Crystal record: KV2F7 (Cmmm)

The starting structure is that of KSc2F7 (Cmmm), with Sc replaced by V.

Method
VASP relaxed the atoms and the lattice in PBE+U, with PBE PAW potentials (F, K_sv, V_pv), a 520 eV cutoff, Gaussian smearing of 0.05 eV, U = 3.25 eV on V d and 4×4×3 k-points along the computed cell's own vectors. r2SCAN was run once at that geometry, with no U, from the same starting spins. The spins are collinear and spin–orbit coupling is left out, so no moment has an orbital part. An atom's moment is the part within a sphere round it, so the atoms' moments needn't add up to the cell's. In a test, such moments on V to Ni lay typically 0.2 to 0.4 μB from measured ordered moments. In a test, a search of spin orders like the one below ended with antiparallel spins for three in four known antiferromagnets, and with parallel ones for seven in eight ferromagnets.

Computing times, on virtual CPUs of a shared Intel Xeon server
Method | k-points | Work | Runs | Total CPU time
PBE+U (VASP) | 4×4×3 | 1 cell of 20 atoms, relaxed | 8 | 2.7 h
r2SCAN (VASP) | 4×4×3 | 1 cell of 20 atoms, fixed geometry | 1 | 52 min
A total includes any relaxation, mostly from another method's geometry, and further runs for band edges, spin states, other properties or references, whose cells and meshes can differ.

The PBE+U formation energy is against the pure elements, each relaxed by the same method but with no U on V. It includes the fitted corrections of Wang et al. (2021) that the Materials Project uses: −0.462 eV for each F and −1.700 eV for each V. In a test on known compounds, such values lay typically 0.05 eV per atom from measured enthalpies, and over 0.18 in one case of ten. It doesn't show whether the crystal is stable against other compounds.

Structure
The crystal is orthorhombic (Cmmm). Its 20-atom cell in POSCAR format:
KV2F7
1.0
3.1922 -5.2309 0
3.1922 5.2309 0
0 0 8.0484
F K V
14 2 4
Direct
0.3025 0.6975 0
0.6975 0.3025 0
0.3345 0.0428 0.25
0.6655 0.9572 0.25
0.0428 0.3345 0.25
0.9572 0.6655 0.25
0.5 0.5 0.25
0.3025 0.6975 0.5
0.6975 0.3025 0.5
0.3345 0.0428 0.75
0.6655 0.9572 0.75
0.0428 0.3345 0.75
0.9572 0.6655 0.75
0.5 0.5 0.75
0 0 0
0 0 0.5
0.3072 0.6928 0.25
0.6928 0.3072 0.25
0.3072 0.6928 0.75
0.6928 0.3072 0.75

Spin moments in μB, in the same order of atoms:
PBE+U: 0.00 0.00 0.00 0.00 0.00 0.00 0.00 0.00 0.00 0.00 0.00 0.00 0.00 0.00 0.00 0.00 1.91 −1.91 −1.91 1.91
r2SCAN: 0.00 0.00 0.00 0.00 0.00 0.00 0.00 0.00 0.00 0.00 0.00 0.00 0.00 0.00 0.00 0.00 1.87 −1.87 −1.87 1.87

Results
Net spin moment of the 20-atom cell: PBE+U gives 0.00 μB, r2SCAN gives 0.00 μB
Formation energy: PBE+U gives −3.205 eV/atom
Volume: PBE+U gives 13.44 Å³ per atom

In PBE+U the state given has antiparallel spins that cancel, and a gap at the computed k-points. Its spins started with sizes of 3 μB on V. The cell was doubled to hold this order. The crystal was first relaxed from a start with parallel spins, and two other patterns of signs were then tried at that geometry. The lower lay 21 meV per atom of V below the first state, so it was relaxed in its turn and is the one given. The first had parallel spins, with a net moment of 8.00 μB for this cell. An order that wasn't tried may lie lower. The relaxation kept the symmetry of the atoms and their starting spins. Any distortions of under 0.02 Å were then averaged out.